Relaxed structures: PtPdGeSi

The Pd and Pt atoms of PtPdGeSi were arranged in different patterns on the sites that they share. All patterns used one cell of 16 atoms with 8 of these sites, and the atoms and the lattice relaxed.

PtPdGeSi (Cm), relaxed in PBEsol (VASP):
{"group": "Cm", "cell": {"a": 11.363, "b": 7.139, "c": 8.297, "beta": 133.12}, "sites": [["Ge", "2a", 0.3806, 0.5, 0.5813], ["Ge", "2a", 0.3828, 0, 0.5806], ["Ge", "4b", 0.1988, 0.2487, 0.0805], ["Pd", "2a", 0.0967, 0.5, 0.1909], ["Pd", "2a", 0.4101, 0.5, 0.3122], ["Pd", "4b", 0.0966, 0.248, 0.69], ["Pt", "2a", 0.0901, 0, 0.1946], ["Pt", "2a", 0.416, 0, 0.3093], ["Pt", "4b", 0.3962, 0.2489, 0.809], ["Si", "2a", 0.3004, 0.5, 0.9174], ["Si", "2a", 0.3026, 0, 0.9181], ["Si", "4b", 0.1182, 0.2514, 0.4191]]}
